Crystal record: CaSbCl (Fmmm)

CaSbCl was built from BaSbBr (Fmmm; itself made from BaTe2 by substitution) by replacing Ba by Ca, then replacing Br by Cl.

VASP relaxed the cell in PBE, with PBE PAW potentials (Cl, Ca_sv, Sb), a 450 eV cutoff, Gaussian smearing of 0.1 eV. A copy was also relaxed with the machine-learned potential PET-MAD-S 1.6.

Computing times, on virtual CPUs of a shared server
Method | k-points | One run
PBE (VASP) | 8×8×8 | 3.9 min on 1 CPU
PET-MAD-S 1.6 | n/a | under 1 s on 1 CPU
One run is the wall time to compute the 6-atom cell from scratch, at fixed geometry with those k-points, plus any analysis of its bands, orbitals and charges, which differs between methods.

A machine-learned potential finds that this structure, once disturbed, distorts and gains at least 26 meV per atom. The density of states is a broadened average over interpolated bands, and can be 20% or more from the value at the Fermi level itself.

The crystal is orthorhombic (Fmmm). Its primitive cell in extended XYZ format, in Å:
6
Lattice="0 5.8136 4.2953 3.3682 0 4.2953 3.3682 5.8136 0" pbc="T T T"
Cl 3.368 9.431 4.295
Cl 3.368 2.196 4.295
Sb 3.368 5.814 2.849
Sb 3.368 5.814 5.742
Ca 5.052 8.72 6.443
Ca 1.684 2.907 2.148

Formation energy (eV/atom): PBE gives −1.284, PET-MAD-S 1.6 gives −1.494
Volume per atom (Å³): PBE gives 28.04, PET-MAD-S 1.6 gives 27.26
Density of states at E_F (states/eV per atom): PBE gives 0.16
Highest phonon at Γ (cm⁻¹): PET-MAD-S 1.6 gives 258

It has no band gap in PBE, and the states at the Fermi level are mainly Sb p.

At 0 K, local-orbital LDA in the program CP2K finds no imaginary vibration at the zone centre, though PET-MAD-S 1.6 finds it unstable against strain.